Relaxed structures: ZnGeAs2

In ZnGeAs2, one Ge atom in 10 was replaced by Ti or W. All runs used one cell of 40 atoms, in which the atoms and the lattice relaxed.

Ti substituting for Ge in ZnGeAs2 (I-42d), 1 in 10, relaxed in HSE06 (our DFT code):
{"group": "I-4", "cell": {"a": 12.749, "c": 11.249}, "sites": [["As", "8g", 0.0479, 0.8509, 0.3748], ["As", "8g", 0.0487, 0.3483, 0.1247], ["As", "8g", 0.0521, 0.8496, 0.8755], ["As", "8g", 0.0541, 0.3527, 0.6221], ["As", "8g", 0.2492, 0.2506, 0.8721], ["Ge", "2b", 0, 0, 0.5], ["Ge", "8g", 0.1003, 0.2003, 0.2495], ["Ge", "8g", 0.1021, 0.7025, 0.003], ["Ti", "2d", 0, 0.5, 0.75], ["Zn", "2a", 0, 0, 0], ["Zn", "2c", 0, 0.5, 0.25], ["Zn", "8g", 0.0975, 0.1995, 0.748], ["Zn", "8g", 0.0994, 0.7005, 0.4999]]}

Ti substituting for Ge in ZnGeAs2 (I-42d), 1 in 10, relaxed in PBEsol (our DFT code):
{"group": "I-4", "cell": {"a": 12.644, "c": 11.214}, "sites": [["As", "8g", 0.0497, 0.3506, 0.1243], ["As", "8g", 0.05, 0.8498, 0.3747], ["As", "8g", 0.05, 0.8506, 0.8755], ["As", "8g", 0.0531, 0.3514, 0.6229], ["As", "8g", 0.2467, 0.252, 0.8717], ["Ge", "2b", 0, 0, 0.5], ["Ge", "8g", 0.1004, 0.2005, 0.2492], ["Ge", "8g", 0.1025, 0.7025, 0.0031], ["Ti", "2d", 0, 0.5, 0.75], ["Zn", "2a", 0, 0, 0], ["Zn", "2c", 0, 0.5, 0.25], ["Zn", "8g", 0.0971, 0.1995, 0.7476], ["Zn", "8g", 0.0988, 0.7005, 0.5003]]}

Ti substituting for Ge in ZnGeAs2 (I-42d), 1 in 10, relaxed in r2SCAN (our DFT code):
{"group": "I-4", "cell": {"a": 12.689, "c": 11.233}, "sites": [["As", "8g", 0.0491, 0.8504, 0.3746], ["As", "8g", 0.0493, 0.3495, 0.1246], ["As", "8g", 0.0509, 0.8501, 0.8755], ["As", "8g", 0.0534, 0.3513, 0.6221], ["As", "8g", 0.2479, 0.2514, 0.8721], ["Ge", "2b", 0, 0, 0.5], ["Ge", "8g", 0.1004, 0.2003, 0.2494], ["Ge", "8g", 0.1023, 0.7023, 0.0029], ["Ti", "2d", 0, 0.5, 0.75], ["Zn", "2a", 0, 0, 0], ["Zn", "2c", 0, 0.5, 0.25], ["Zn", "8g", 0.0975, 0.1995, 0.748], ["Zn", "8g", 0.0992, 0.7006, 0.4997]]}

Ti substituting for Ge in ZnGeAs2 (I-42d), 1 in 10, relaxed in vdW-DF3-opt2 (Quantum ESPRESSO):
{"group": "I-4", "cell": {"a": 12.751, "c": 11.306}, "sites": [["As", "8g", 0.0498, 0.3508, 0.1241], ["As", "8g", 0.0498, 0.8497, 0.3747], ["As", "8g", 0.05, 0.8507, 0.8755], ["As", "8g", 0.053, 0.3516, 0.6235], ["As", "8g", 0.2468, 0.2519, 0.8717], ["Ge", "2b", 0, 0, 0.5], ["Ge", "8g", 0.1004, 0.2007, 0.2491], ["Ge", "8g", 0.1026, 0.7024, 0.0029], ["Ti", "2d", 0, 0.5, 0.75], ["Zn", "2a", 0, 0, 0], ["Zn", "2c", 0, 0.5, 0.25], ["Zn", "8g", 0.0971, 0.1993, 0.7475], ["Zn", "8g", 0.0986, 0.7006, 0.5005]]}

Ti substituting for Ge in ZnGeAs2 (I-42d), 1 in 10, relaxed in r2SCAN+D3(BJ) (our DFT code):
{"group": "I-4", "cell": {"a": 12.62, "c": 11.173}, "sites": [["As", "8g", 0.0492, 0.8504, 0.3746], ["As", "8g", 0.0493, 0.3497, 0.1246], ["As", "8g", 0.0508, 0.8502, 0.8755], ["As", "8g", 0.0533, 0.3511, 0.6219], ["As", "8g", 0.2477, 0.2515, 0.8719], ["Ge", "2b", 0, 0, 0.5], ["Ge", "8g", 0.1004, 0.2004, 0.2494], ["Ge", "8g", 0.1024, 0.7024, 0.0031], ["Ti", "2d", 0, 0.5, 0.75], ["Zn", "2a", 0, 0, 0], ["Zn", "2c", 0, 0.5, 0.25], ["Zn", "8g", 0.0974, 0.1995, 0.7479], ["Zn", "8g", 0.0992, 0.7006, 0.4997]]}

W substituting for Ge in ZnGeAs2 (I-42d), 1 in 10, spin-polarized, relaxed in HSE06 (our DFT code):
{"group": "I-4", "cell": {"a": 12.749, "c": 11.249}, "sites": [["As", "8g", 0.0479, 0.8507, 0.3751], ["As", "8g", 0.0489, 0.3483, 0.125], ["As", "8g", 0.052, 0.8494, 0.8755], ["As", "8g", 0.0528, 0.3527, 0.6235], ["As", "8g", 0.2495, 0.2502, 0.8725], ["Ge", "2b", 0, 0, 0.5], ["Ge", "8g", 0.1004, 0.2002, 0.2496], ["Ge", "8g", 0.1016, 0.7018, 0.0028], ["W", "2d", 0, 0.5, 0.75], ["Zn", "2a", 0, 0, 0], ["Zn", "2c", 0, 0.5, 0.25], ["Zn", "8g", 0.098, 0.199, 0.7486], ["Zn", "8g", 0.1002, 0.7002, 0.4999]]}

W substituting for Ge in ZnGeAs2 (I-42d), 1 in 10, spin-polarized, relaxed in PBEsol (our DFT code):
{"group": "I-4", "cell": {"a": 12.643, "c": 11.215}, "sites": [["As", "8g", 0.0499, 0.3506, 0.1247], ["As", "8g", 0.05, 0.8494, 0.3754], ["As", "8g", 0.05, 0.8506, 0.8755], ["As", "8g", 0.0509, 0.3521, 0.6254], ["As", "8g", 0.2472, 0.2513, 0.872], ["Ge", "2b", 0, 0, 0.5], ["Ge", "8g", 0.1004, 0.2005, 0.2494], ["Ge", "8g", 0.102, 0.7017, 0.0026], ["W", "2d", 0, 0.5, 0.75], ["Zn", "2a", 0, 0, 0], ["Zn", "2c", 0, 0.5, 0.25], ["Zn", "8g", 0.0975, 0.1987, 0.7485], ["Zn", "8g", 0.1002, 0.7001, 0.5003]]}

W substituting for Ge in ZnGeAs2 (I-42d), 1 in 10, spin-polarized, relaxed in r2SCAN (our DFT code):
{"group": "I-4", "cell": {"a": 12.688, "c": 11.232}, "sites": [["As", "8g", 0.0491, 0.8502, 0.375], ["As", "8g", 0.0495, 0.3495, 0.125], ["As", "8g", 0.0508, 0.85, 0.8755], ["As", "8g", 0.0517, 0.3516, 0.6239], ["As", "8g", 0.2484, 0.2509, 0.8725], ["Ge", "2b", 0, 0, 0.5], ["Ge", "8g", 0.1005, 0.2002, 0.2495], ["Ge", "8g", 0.1018, 0.7017, 0.0026], ["W", "2d", 0, 0.5, 0.75], ["Zn", "2a", 0, 0, 0], ["Zn", "2c", 0, 0.5, 0.25], ["Zn", "8g", 0.098, 0.199, 0.7486], ["Zn", "8g", 0.1002, 0.7003, 0.4997]]}

W substituting for Ge in ZnGeAs2 (I-42d), 1 in 10, spin-polarized, relaxed in r2SCAN+D3(BJ) (our DFT code):
{"group": "I-4", "cell": {"a": 12.619, "c": 11.173}, "sites": [["As", "8g", 0.0492, 0.8501, 0.375], ["As", "8g", 0.0495, 0.3496, 0.125], ["As", "8g", 0.0507, 0.85, 0.8755], ["As", "8g", 0.0517, 0.3512, 0.6236], ["As", "8g", 0.2481, 0.251, 0.8724], ["Ge", "2b", 0, 0, 0.5], ["Ge", "8g", 0.1005, 0.2002, 0.2495], ["Ge", "8g", 0.1019, 0.7018, 0.0028], ["W", "2d", 0, 0.5, 0.75], ["Zn", "2a", 0, 0, 0], ["Zn", "2c", 0, 0.5, 0.25], ["Zn", "8g", 0.0979, 0.1991, 0.7485], ["Zn", "8g", 0.1002, 0.7003, 0.4996]]}
